Computed properties of Au5Ga2Ge2 (C2/m)

The starting structure is a calculated one from the Alexandria database (agm005565166).

We optimised the atoms and lattice with plane-wave r2SCAN in our DFT code, keeping the symmetry. For comparison we relaxed it with PBEsol (our DFT code) and the machine-learned potential PET-OMAD-S.

Computing times, on virtual CPUs of a shared AMD EPYC server
Method | k-points | One run
r2SCAN (our DFT code) | 8×8×8 | 2.8 min on 4 CPUs
r2SCAN (GPAW) | 8×8×8 | not given
PBEsol (our DFT code) | 8×8×8 | 2.6 min on 1 CPU
r2SCAN+SOC (our DFT code) | 8×8×8 | 4.1 min on 6 CPUs
HSE06 (our DFT code) | 8×8×8 | 3.3 min on 16 CPUs
PET-OMAD-S | n/a | under 1 s on 1 CPU
One run is the wall time to compute the 9-atom cell from scratch, at fixed geometry with those k-points, plus any analysis of its bands, orbitals and charges, which differs between methods.

The density of states is a broadened average over interpolated bands, and can be 20% or more from the value at the Fermi level itself.

data_Au5Ga2Ge2
_symmetry_space_group_name_H-M 'C2/m'
_symmetry_Int_Tables_number 12
_cell_length_a 12.928
_cell_length_b 3.799
_cell_length_c 8.642
_cell_angle_alpha 90
_cell_angle_beta 123.52
_cell_angle_gamma 90
loop_
_atom_site_label
_atom_site_fract_x
_atom_site_fract_y
_atom_site_fract_z
Ga1 0.662 0 0.0401
Ge1 0.1474 0 0.5327
Au1 0 0 0
Au2 0.1012 0 0.7825
Au3 0.61 0 0.3104

Formation energy (eV/atom): r2SCAN gives −0.020, PBEsol gives −0.066, PET-OMAD-S gives −0.067
Volume per atom (Å³): r2SCAN gives 19.65, PBEsol gives 19.19, PET-OMAD-S gives 19.25
Bulk modulus (GPa): PET-OMAD-S gives 81
Density of states at E_F (states/eV per atom): r2SCAN gives 0.36, PBEsol gives 0.37
Highest phonon at Γ (cm⁻¹): PBEsol gives 214, PET-OMAD-S gives 213

It has no band gap in r2SCAN. It has none in HSE06 either.

At 0 K, PBEsol finds no imaginary vibration at the zone centre.